Relaxed structures from a DFT study of Zn on Li's site in LiTaO3 (R3c)

They can include metastable forms and reference structures, such as a clean host or a free molecule. Learned potentials proposed many of the starting structures, and made any amorphous part.

A periodic cell (Li15O48Ta16Zn, charge +1), relaxed in r2SCAN:
80
Lattice="5.1374 -8.8982 0 -5.1374 -8.8982 0 -5.1374 -2.9661 -9.201" pbc="T T T"
Li -2.582 -16.313 -9.169
Li -5.131 -11.878 -9.169
Zn 0 -11.857 -9.194
Li -2.551 -7.41 -9.164
Ta -5.139 -14.831 -8.468
Ta -7.661 -10.356 -8.477
Ta -2.612 -10.36 -8.478
Ta -5.136 -5.982 -8.473
O -4.207 -19.499 -7.542
O -4.13 -16.153 -7.517
O -6.786 -15.038 -7.52
O -1.646 -15.038 -7.518
O -4.49 -13.293 -7.523
O -6.696 -11.701 -7.519
O -1.55 -11.692 -7.545
O -4.221 -10.577 -7.512
O -7.046 -8.845 -7.518
O -1.923 -8.845 -7.526
O -4.137 -7.268 -7.511
O -4.5 -4.397 -7.545
Li -2.567 -13.344 -6.877
Li 0.002 -8.897 -6.877
Li -2.58 -4.449 -6.887
Li -5.136 -8.897 -6.825
Ta -2.572 -16.309 -6.171
Ta -5.138 -11.873 -6.17
Ta 0.001 -11.864 -6.159
Ta -2.559 -7.419 -6.172
O -3.571 -17.64 -5.223
O -3.218 -14.778 -5.219
O -6.134 -13.193 -5.213
O -1 -13.193 -5.224
O -3.486 -12.068 -5.22
O -5.776 -10.334 -5.221
O -0.647 -10.332 -5.225
O -3.566 -8.735 -5.217
O -6.063 -7.621 -5.216
O -0.915 -7.617 -5.214
O -3.209 -5.881 -5.225
O -3.487 -3.167 -5.22
Li -2.574 -10.376 -4.567
Li 2.578 -10.376 -4.574
Li -5.131 -5.943 -4.571
Li 0.004 -5.932 -4.57
Ta -2.573 -13.357 -3.888
Ta -5.139 -8.899 -3.877
Ta -0.003 -8.89 -3.885
Ta -2.557 -4.451 -3.889
O -1.645 -18.005 -2.916
O -1.565 -14.663 -2.915
O -4.216 -13.551 -2.917
O 0.926 -13.547 -2.922
O -1.918 -11.817 -2.925
O -4.129 -10.216 -2.917
O 1 -10.224 -2.92
O -1.638 -9.103 -2.912
O -4.493 -7.362 -2.923
O 0.652 -7.365 -2.919
O -1.566 -5.775 -2.916
O -1.924 -2.92 -2.918
Li 0 -11.862 -2.262
Li -2.568 -7.421 -2.278
Li 2.586 -7.415 -2.269
Li 0.002 -2.953 -2.265
Ta 0.022 -14.799 -1.601
Ta -2.553 -10.414 -1.599
Ta 2.536 -10.385 -1.6
Ta 0.002 -5.932 -1.599
O -0.982 -16.172 -0.632
O -0.641 -13.296 -0.621
O -3.576 -11.703 -0.62
O 1.567 -11.703 -0.618
O -0.923 -10.587 -0.615
O -3.242 -8.857 -0.626
O 1.933 -8.845 -0.621
O -1.001 -7.265 -0.629
O -3.487 -6.139 -0.615
O 1.654 -6.131 -0.622
O -0.649 -4.396 -0.627
O -0.912 -1.661 -0.623

A periodic cell (Li37O114Ta38Zn, charge +1), relaxed in r2SCAN:
190
Lattice="7.706 10.3812 4.6005 12.8434 -1.483 -4.6005 -5.1374 11.8642 -4.6005" pbc="T T T"
O 8.34 8.95 -7.557
O 6.152 10.55 -7.558
O 8.63 11.644 -7.558
Li 5.137 8.901 -6.875
Li 10.266 8.896 -6.88
Li 7.708 13.345 -6.875
Ta 10.288 5.928 -6.167
Ta 2.56 10.371 -6.167
Ta 7.707 10.381 -6.163
Ta 10.272 14.842 -6.167
O 12.199 3.015 -5.222
O 9.275 4.61 -5.216
O 6.786 5.723 -5.223
O 11.928 5.727 -5.217
O 4.495 7.464 -5.225
O 9.629 7.465 -5.23
O 1.565 9.053 -5.215
O 6.705 9.057 -5.231
O 11.842 9.059 -5.222
O -0.92 10.176 -5.221
O 4.22 10.176 -5.229
O 9.356 10.178 -5.232
O 1.925 11.911 -5.218
O 7.06 11.913 -5.233
O 12.203 11.914 -5.224
O 4.133 13.509 -5.222
O 9.273 13.505 -5.228
O 6.786 14.623 -5.225
O 11.922 14.625 -5.218
O 9.628 16.366 -5.217
O 11.843 17.955 -5.22
Li 10.277 2.972 -4.566
Li 2.57 7.411 -4.563
Li 7.707 7.412 -4.564
Li 12.848 7.416 -4.563
Li 0.006 11.859 -4.566
Li 5.136 11.865 -4.564
Li 10.278 11.865 -4.564
Li 7.704 16.314 -4.563
Li 12.837 16.31 -4.566
Ta 10.226 0.025 -3.88
Ta 7.709 4.449 -3.879
Ta 12.848 4.448 -3.87
Ta -0.004 8.894 -3.87
Ta 5.132 8.897 -3.877
Ta 10.277 8.894 -3.878
Ta 2.567 13.344 -3.878
Ta 12.841 13.35 -3.879
Ta -2.522 13.376 -3.88
Ta 7.708 13.352 -3.877
Ta 15.414 17.741 -3.879
Ta 10.272 17.801 -3.87
O 8.617 -0.195 -2.915
O 5.78 1.532 -2.922
O 10.92 1.533 -2.928
O 3.569 3.125 -2.922
O 8.709 3.124 -2.921
O 13.853 3.121 -2.922
O 6.055 4.241 -2.921
O 11.197 4.241 -2.922
O 3.213 5.981 -2.924
O 8.35 5.979 -2.922
O 13.49 5.979 -2.919
O 1 7.575 -2.917
O 6.141 7.578 -2.924
O 11.279 7.575 -2.922
O -1.656 8.689 -2.923
O 3.488 8.691 -2.924
O 8.627 8.691 -2.927
O 13.765 8.691 -2.923
O 0.642 10.429 -2.922
O 5.781 10.431 -2.928
O 10.917 10.429 -2.926
O 16.06 10.428 -2.923
O -1.565 12.024 -2.926
O 3.571 12.026 -2.92
O 8.71 12.026 -2.925
O 13.85 12.023 -2.919
O 0.919 13.143 -2.922
O 6.06 13.14 -2.926
O 11.197 13.141 -2.922
O 16.334 13.139 -2.922
O -1.909 14.883 -2.917
O 3.213 14.883 -2.922
O 8.35 14.881 -2.924
O 13.49 14.88 -2.923
O 1.004 16.476 -2.92
O 6.141 16.474 -2.922
O 11.278 16.476 -2.92
O 16.41 16.459 -2.914
O 3.49 17.594 -2.923
O 8.627 17.593 -2.919
O 13.763 17.591 -2.927
O 10.92 19.336 -2.924
Li 7.696 1.49 -2.254
Li 0 5.94 -2.266
Li 5.137 5.935 -2.266
Li 10.275 5.932 -2.269
Li 15.405 5.928 -2.266
Li 2.569 10.38 -2.269
Li 7.706 10.38 -2.271
Li 12.84 10.379 -2.266
Li 0.012 14.834 -2.254
Li 5.14 14.828 -2.266
Li 10.274 14.829 -2.269
Li 15.41 14.817 -2.254
Li 7.712 19.274 -2.265
Ta 0.02 3.002 -1.606
Ta 5.142 2.973 -1.588
Ta 10.276 2.963 -1.579
Ta 2.569 7.413 -1.576
Ta 7.706 7.415 -1.58
Ta 12.845 7.415 -1.576
Ta 17.941 7.413 -1.605
Ta -0.002 11.863 -1.579
Ta 5.138 11.864 -1.58
Ta 10.275 11.863 -1.58
Ta 15.404 11.863 -1.588
Ta 2.573 16.306 -1.588
Ta 7.705 16.314 -1.576
Ta 12.845 16.315 -1.58
Ta 5.159 20.727 -1.605
O 1.899 0.038 -0.636
O 4.127 1.631 -0.631
O 1.649 2.757 -0.623
O 6.779 2.757 -0.62
O 4.491 4.494 -0.62
O 9.629 4.497 -0.623
O 1.564 6.091 -0.621
O 6.7 6.093 -0.622
O 11.841 6.092 -0.622
O 4.216 7.208 -0.62
O 9.354 7.207 -0.622
O 14.495 7.207 -0.622
O 1.926 8.948 -0.624
O 7.063 8.947 -0.626
O 12.202 8.946 -0.621
O 17.34 8.948 -0.624
O 4.135 10.543 -0.621
O 9.273 10.542 -0.624
O 14.416 10.541 -0.618
O 19.567 10.524 -0.637
O 1.649 11.662 -0.622
O 6.786 11.657 -0.625
O 11.924 11.654 -0.623
O 17.075 11.657 -0.631
O 4.497 13.399 -0.624
O 9.633 13.397 -0.623
O 14.775 13.392 -0.621
O 1.568 14.997 -0.619
O 6.704 14.992 -0.619
O 11.844 14.988 -0.621
O 4.215 16.112 -0.619
O 9.355 16.107 -0.623
O 7.063 17.849 -0.623
O 1.919 17.858 -0.632
O 4.132 19.44 -0.623
O 1.653 20.583 -0.636
Li 7.701 4.448 0.031
Li 2.568 4.458 0.036
Li 5.14 8.898 0.022
Li 10.274 8.898 0.022
Li 15.406 8.892 0.036
Li 7.707 13.345 0.022
Li 12.847 13.341 0.031
Li 2.573 13.352 0.03
Li 5.147 17.792 0.035
Ta 5.136 5.93 0.721
Ta 10.269 5.918 0.71
Ta 2.559 10.392 0.71
Ta 7.705 10.381 0.714
Ta 12.845 10.381 0.721
Ta 5.136 14.832 0.721
Ta 10.289 14.832 0.71
O 3.489 5.725 1.682
O 5.778 7.465 1.68
O 10.924 7.46 1.675
O 3.566 9.057 1.677
O 8.709 9.06 1.679
O 13.848 9.058 1.683
O 6.06 10.174 1.678
O 11.197 10.172 1.68
O 8.349 11.913 1.677
O 6.143 13.511 1.681
O 8.628 14.63 1.675
O 5.781 16.364 1.681
Li 7.704 7.422 2.324
Li 5.147 11.863 2.321
Li 10.273 11.858 2.315
Zn 7.706 10.382 4.578

A periodic cell (Li15O48Ta16Zn, charge +1), relaxed in HSE06:
80
Lattice="5.1374 -8.8982 0 -5.1374 -8.8982 0 -5.1374 -2.9661 -9.201" pbc="T T T"
Li -7.685 -16.311 -9.176
Li -2.581 -16.312 -9.181
Li -5.132 -11.881 -9.18
Ta -5.138 -14.83 -8.466
Ta -7.659 -10.357 -8.475
Ta -2.616 -10.355 -8.475
Ta -5.14 -5.986 -8.474
O -4.199 -19.515 -7.545
O -4.126 -16.136 -7.513
O -6.775 -15.05 -7.518
O -1.635 -15.049 -7.517
O -4.507 -13.296 -7.52
O -6.694 -11.685 -7.515
O -1.544 -11.675 -7.545
O -4.211 -10.589 -7.509
O -7.064 -8.847 -7.513
O -1.939 -8.847 -7.523
O -4.133 -7.249 -7.505
O -4.521 -4.399 -7.547
Li -2.567 -13.344 -6.89
Li 0.004 -8.9 -6.89
Li -2.582 -4.451 -6.899
Li -5.137 -8.898 -6.834
Ta -2.573 -16.309 -6.166
Ta -5.139 -11.876 -6.166
Ta 0.003 -11.867 -6.151
Ta -2.557 -7.418 -6.165
O -3.575 -17.623 -5.218
O -3.199 -14.779 -5.214
O -6.14 -13.178 -5.207
O -1.004 -13.175 -5.219
O -3.497 -12.08 -5.218
O -5.759 -10.337 -5.221
O -0.628 -10.334 -5.222
O -3.57 -8.719 -5.215
O -6.073 -7.631 -5.214
O -0.924 -7.63 -5.21
O -3.192 -5.882 -5.222
O -3.498 -3.18 -5.216
Li -7.696 -10.377 -4.585
Li -2.574 -10.378 -4.58
Li -5.131 -5.943 -4.583
Li 0.005 -5.933 -4.581
Ta -2.574 -13.356 -3.882
Ta -5.139 -8.899 -3.88
Ta -0.004 -8.889 -3.881
Ta -2.558 -4.45 -3.883
O -1.631 -18.015 -2.915
O -1.561 -14.646 -2.909
O -4.205 -13.565 -2.913
O 0.935 -13.56 -2.917
O -1.936 -11.819 -2.921
O -4.127 -10.199 -2.912
O 1.005 -10.204 -2.914
O -1.629 -9.115 -2.911
O -4.51 -7.368 -2.92
O 0.634 -7.368 -2.916
O -1.56 -5.756 -2.91
O -1.941 -2.922 -2.915
Li 0 -11.862 -2.274
Li -2.569 -7.422 -2.289
Li 2.585 -7.417 -2.281
Li 0.001 -2.955 -2.277
Ta 0.025 -14.799 -1.6
Ta -2.549 -10.419 -1.599
Ta 2.532 -10.386 -1.601
Ta 0.002 -5.935 -1.595
O -0.983 -16.157 -0.628
O -0.621 -13.3 -0.619
O -3.578 -11.687 -0.616
O 1.564 -11.686 -0.614
O -0.934 -10.6 -0.613
O -3.224 -8.863 -0.627
O 1.95 -8.849 -0.619
O -1.006 -7.247 -0.621
O -3.5 -6.151 -0.613
O 1.643 -6.144 -0.618
O -0.629 -4.4 -0.623
O -0.926 -1.671 -0.624
Zn -5.135 -8.896 -0.013

A periodic cell (Li15O48Ta16Zn, net moment 1 μB), relaxed in HSE06:
80
Lattice="5.1374 -8.8982 0 -5.1374 -8.8982 0 -5.1374 -2.9661 -9.201" pbc="T T T"
Li -7.686 -16.294 -9.194
Li -2.58 -16.308 -9.157
Ta -5.144 -14.824 -8.468
Ta -7.647 -10.377 -8.502
Ta -2.619 -10.349 -8.476
Ta -5.12 -6.004 -8.514
O -4.206 -19.499 -7.532
O -4.133 -16.139 -7.518
O -6.774 -15.042 -7.514
O -1.645 -15.049 -7.517
O -4.5 -13.297 -7.515
O -6.688 -11.703 -7.511
O -1.561 -11.667 -7.54
O -4.213 -10.582 -7.504
O -7.088 -8.864 -7.488
O -1.933 -8.842 -7.522
O -4.129 -7.258 -7.498
O -4.559 -4.401 -7.515
Li -5.116 -17.803 -6.912
Li -2.552 -13.352 -6.906
Li -2.596 -4.455 -6.912
Li -5.162 -8.895 -6.828
Ta -2.547 -16.301 -6.203
Ta -5.138 -11.878 -6.166
Ta 0.024 -11.862 -6.187
Ta -2.565 -7.421 -6.166
O -3.57 -17.603 -5.191
O -3.207 -14.784 -5.211
O -6.132 -13.18 -5.2
O -0.999 -13.149 -5.187
O -3.497 -12.075 -5.219
O -5.759 -10.335 -5.22
O -0.641 -10.335 -5.212
O -3.564 -8.725 -5.208
O -6.052 -7.634 -5.218
O -0.928 -7.616 -5.211
O -3.195 -5.881 -5.22
O -3.482 -3.178 -5.216
Li -7.694 -10.365 -4.605
Li -2.563 -10.396 -4.59
Li -5.134 -5.942 -4.604
Li 0.018 -5.935 -4.578
Ta -2.56 -13.38 -3.916
Ta -5.141 -8.896 -3.873
Ta 0.008 -8.91 -3.922
Ta -2.561 -4.444 -3.883
O -1.637 -18.006 -2.913
O -1.555 -14.665 -2.911
O -4.218 -13.567 -2.913
O 0.931 -13.552 -2.915
O -1.982 -11.835 -2.88
O -4.141 -10.194 -2.904
O 1.007 -10.221 -2.909
O -1.639 -9.116 -2.911
O -4.5 -7.365 -2.915
O 0.602 -7.388 -2.887
O -1.575 -5.753 -2.907
O -1.931 -2.919 -2.914
Li -5.122 -11.86 -2.286
Li -0.019 -11.865 -2.282
Li -2.563 -7.436 -2.267
Li 2.568 -7.42 -2.296
Ta 0.022 -14.801 -1.597
Ta -2.525 -10.409 -1.633
Ta 2.525 -10.388 -1.6
Ta 0.028 -5.924 -1.637
O -0.977 -16.162 -0.621
O -0.625 -13.298 -0.617
O -3.574 -11.658 -0.572
O 1.571 -11.694 -0.607
O -0.914 -10.599 -0.612
O -3.234 -8.849 -0.616
O 1.947 -8.85 -0.618
O -1.008 -7.229 -0.594
O -3.503 -6.142 -0.611
O 1.658 -6.145 -0.62
O -0.638 -4.397 -0.613
O -0.931 -1.665 -0.626
Zn -5.13 -8.91 -0.014
Li -0.012 -8.901 -0.003

A periodic cell (Li15O48Ta16Zn, charge +1), relaxed in DD-RSH-CAM:
80
Lattice="5.1374 -8.8982 0 -5.1374 -8.8982 0 -5.1374 -2.9661 -9.201" pbc="T T T"
Li -7.685 -16.311 -9.184
Li -2.582 -16.311 -9.189
Li -5.133 -11.881 -9.188
Ta -5.138 -14.83 -8.468
Ta -7.659 -10.357 -8.477
Ta -2.614 -10.355 -8.478
Ta -5.14 -5.985 -8.477
O -4.19 -19.531 -7.548
O -4.121 -16.119 -7.511
O -6.763 -15.063 -7.515
O -1.623 -15.062 -7.514
O -4.525 -13.3 -7.517
O -6.688 -11.668 -7.513
O -1.535 -11.659 -7.547
O -4.197 -10.603 -7.506
O -7.082 -8.852 -7.51
O -1.957 -8.851 -7.52
O -4.128 -7.231 -7.503
O -4.539 -4.399 -7.549
Li -2.566 -13.344 -6.898
Li 0.004 -8.901 -6.898
Li -2.583 -4.451 -6.908
Li -5.137 -8.898 -6.842
Ta -2.574 -16.309 -6.168
Ta -5.139 -11.876 -6.168
Ta 0.003 -11.866 -6.152
Ta -2.558 -7.417 -6.167
O -3.581 -17.606 -5.214
O -3.181 -14.783 -5.21
O -6.146 -13.16 -5.203
O -1.009 -13.157 -5.216
O -3.509 -12.094 -5.214
O -5.742 -10.341 -5.218
O -0.61 -10.338 -5.218
O -3.575 -8.702 -5.213
O -6.085 -7.644 -5.213
O -0.937 -7.644 -5.206
O -3.174 -5.885 -5.218
O -3.51 -3.193 -5.213
Li -7.696 -10.377 -4.593
Li -2.575 -10.378 -4.587
Li -5.131 -5.944 -4.59
Li 0.005 -5.933 -4.589
Ta -2.573 -13.355 -3.883
Ta -5.138 -8.899 -3.886
Ta -0.004 -8.89 -3.881
Ta -2.558 -4.45 -3.883
O -1.617 -18.028 -2.911
O -1.555 -14.63 -2.906
O -4.193 -13.578 -2.91
O 0.946 -13.575 -2.912
O -1.955 -11.821 -2.916
O -4.123 -10.181 -2.909
O 1.012 -10.187 -2.909
O -1.617 -9.128 -2.908
O -4.528 -7.374 -2.916
O 0.616 -7.372 -2.912
O -1.555 -5.74 -2.907
O -1.958 -2.925 -2.911
Li -2.551 -16.315 -2.288
Li 0 -11.862 -2.281
Li -2.569 -7.422 -2.296
Li 0.001 -2.955 -2.284
Ta 0.023 -14.801 -1.601
Ta -2.55 -10.416 -1.6
Ta 2.535 -10.385 -1.601
Ta 0.002 -5.934 -1.597
O -0.983 -16.149 -0.624
O -0.604 -13.305 -0.616
O -3.583 -11.669 -0.613
O 1.559 -11.668 -0.611
O -0.947 -10.613 -0.61
O -3.217 -8.866 -0.623
O 1.968 -8.853 -0.615
O -1.012 -7.229 -0.618
O -3.513 -6.165 -0.61
O 1.631 -6.159 -0.614
O -0.611 -4.403 -0.619
O -0.932 -1.676 -0.62
Zn -5.135 -8.896 -0.009

A periodic cell (Li15O48Ta16Zn, net moment 1 μB), relaxed in DD-RSH-CAM:
80
Lattice="5.1374 -8.8982 0 -5.1374 -8.8982 0 -5.1374 -2.9661 -9.201" pbc="T T T"
Li -7.678 -16.302 -9.184
Li -2.59 -16.308 -9.157
Li -5.156 -11.897 -9.19
Ta -5.158 -14.787 -8.493
Ta -7.674 -10.376 -8.484
Ta -2.615 -10.358 -8.476
Ta -5.124 -5.983 -8.479
O -4.194 -19.509 -7.514
O -4.104 -16.13 -7.523
O -6.765 -15.071 -7.502
O -1.619 -15.056 -7.52
O -4.499 -13.293 -7.487
O -6.68 -11.673 -7.509
O -1.538 -11.658 -7.541
O -4.197 -10.598 -7.5
O -7.077 -8.846 -7.517
O -1.956 -8.85 -7.52
O -4.127 -7.232 -7.491
O -4.536 -4.386 -7.549
Li -5.121 -17.779 -6.92
Li -7.711 -13.352 -6.924
Li -2.563 -13.354 -6.893
Li -5.161 -8.891 -6.822
Ta -2.596 -16.311 -6.199
Ta -5.133 -11.882 -6.169
Ta 0.005 -11.863 -6.165
Ta -2.556 -7.418 -6.164
O -3.59 -17.612 -5.213
O -3.189 -14.784 -5.227
O -6.15 -13.162 -5.199
O -1.008 -13.171 -5.231
O -3.505 -12.094 -5.214
O -5.743 -10.337 -5.22
O -0.616 -10.341 -5.212
O -3.577 -8.707 -5.213
O -6.089 -7.647 -5.232
O -0.935 -7.644 -5.201
O -3.176 -5.885 -5.214
O -3.509 -3.196 -5.212
Li -5.12 -14.828 -4.602
Li -7.691 -10.368 -4.606
Li -2.586 -10.39 -4.582
Li -5.143 -5.965 -4.603
Ta -2.556 -13.364 -3.892
Ta -5.154 -8.894 -3.883
Ta -0.005 -8.896 -3.883
Ta -2.562 -4.45 -3.881
O -1.95 -11.842 -2.963
O -1.646 -18.021 -2.919
O -1.549 -14.652 -2.906
O -4.193 -13.591 -2.912
O 0.943 -13.565 -2.911
O -4.166 -10.16 -2.898
O 1.007 -10.195 -2.902
O -1.626 -9.129 -2.917
O -4.523 -7.354 -2.928
O 0.611 -7.375 -2.909
O -1.558 -5.739 -2.902
O -1.955 -2.921 -2.917
Li -2.552 -16.315 -2.304
Li -5.117 -11.851 -2.294
Li -0.033 -11.853 -2.261
Li -2.587 -7.443 -2.275
Ta 0.024 -14.801 -1.599
Ta -2.562 -10.429 -1.625
Ta 2.537 -10.384 -1.597
Ta 0.006 -5.932 -1.601
O -0.987 -16.15 -0.62
O -0.611 -13.314 -0.613
O -3.578 -11.691 -0.585
O 1.588 -11.68 -0.603
O -0.882 -10.633 -0.562
O 1.963 -8.852 -0.612
O -3.22 -8.801 -0.59
O -1.007 -7.224 -0.613
O 1.637 -6.16 -0.615
O -3.506 -6.148 -0.609
O -0.61 -4.397 -0.621
O -0.925 -1.674 -0.625
Zn -5.121 -8.899 -0.05
